Computed properties of Rb2HfIBr5 (I4mm)

Rb2HfIBr5 was modelled from Rb2HfClBr5 (I4mm) by replacing Cl by I.

Structure relaxed by r2SCAN in our DFT code. Also run on that structure: the hybrid HSE06 (VASP). Relaxed separately: PBEsol (our DFT code).

Computing times, on virtual CPUs of a shared AMD EPYC server
Method | k-points | One run
r2SCAN (our DFT code) | 5×5×5 | 70 s on 1 CPU
PBEsol (our DFT code) | 5×5×5 | 38 s on 1 CPU
MS1 (VASP) | 5×5×5 | not given
r2SCAN+D3(BJ) (our DFT code) | 5×5×5 | 41 s on 1 CPU
HSE06 (VASP) | 3×3×3 | not given
DD-RSH-CAM (our DFT code) | 3×3×3 | 71 s on 2 CPUs
HSE06+BSE (VASP) | 4×4×4 | not given
One run is the wall time to compute the 9-atom cell from scratch, at fixed geometry with those k-points, plus any analysis of its bands, orbitals and charges, which differs between methods. One run of DD-RSH-CAM (our DFT code) leaves out the run for its permittivity. The time of a method with +BSE in its name includes its semilocal bands and screening, but not the run whose gap it borrows.

Spin-orbit coupling is left out of the properties listed below, though the crystal holds I. The formation energy's elemental references include the Br2 molecule and the I2 molecule.

The crystal is tetragonal (I4mm). Its primitive cell in POSCAR format:
Rb2HfIBr5
1.0
-3.837 3.837 5.5551
3.837 -3.837 5.5551
3.837 3.837 -5.5551
I Br Rb Hf
1 5 2 1
Direct
0.0015 0.0015 0
0.5079 0.5079 0
0.9879 0.5074 0
0.9879 0.9879 0.4804
0.5074 0.9879 0
0.5074 0.5074 0.5196
0.4957 0.9957 0.5
0.9957 0.4957 0.5
0.743 0.743 0

Hf has 5 Br at 2.61 and 1 I at 2.87 Å.

Band gap (eV): r2SCAN gives 3.11, HSE06 gives 3.77, PBEsol gives 2.61
Formation energy (eV/atom): r2SCAN gives −1.916, PBEsol gives −1.714
Volume per atom (Å³): r2SCAN gives 36.35, PBEsol gives 34.77
Harmonic-mean hole mass (m_e): PBEsol gives 0.83
Mean electronic permittivity: r2SCAN gives 3.25, PBEsol gives 3.67
Highest TO phonon at Γ (cm⁻¹): r2SCAN gives 200, PBEsol gives 198

In r2SCAN the gap is direct; the valence edge is mainly I p and Br p; the conduction edge is mainly Hf d. The hybrid DD-RSH-CAM in our DFT code disagrees on the band gap, giving 5.21 eV. Excitons were added by the Bethe-Salpeter equation (HSE06+BSE, in VASP), on PBEsol bands moved rigidly to the gap of HSE06. In tests, such excitons' binding energies lay up to 35% above those of published calculations. The ions are held still. In a polar crystal their screening weakens the real binding, at times severalfold if it is well under 1 eV. The equation's k-mesh and limited bands can put its refractive index 5% off, or 10% near the absorption edge. HSE06's gap is often 1 to 3 eV too narrow in a wide-gap crystal, and about 1 eV in a thin film, which puts the excitons too low by as much, and an index up to 15% too high. In HSE06+BSE, the lowest direct exciton's binding energy is 1.10 eV, the lowest bright exciton's energy is 2.84 eV and the mean refractive index at 589 nm is 2.15. The binding energy counts from the smallest direct gap, and that exciton is dark or weak.

At 0 K, r2SCAN finds a vibration that is very soft or unstable.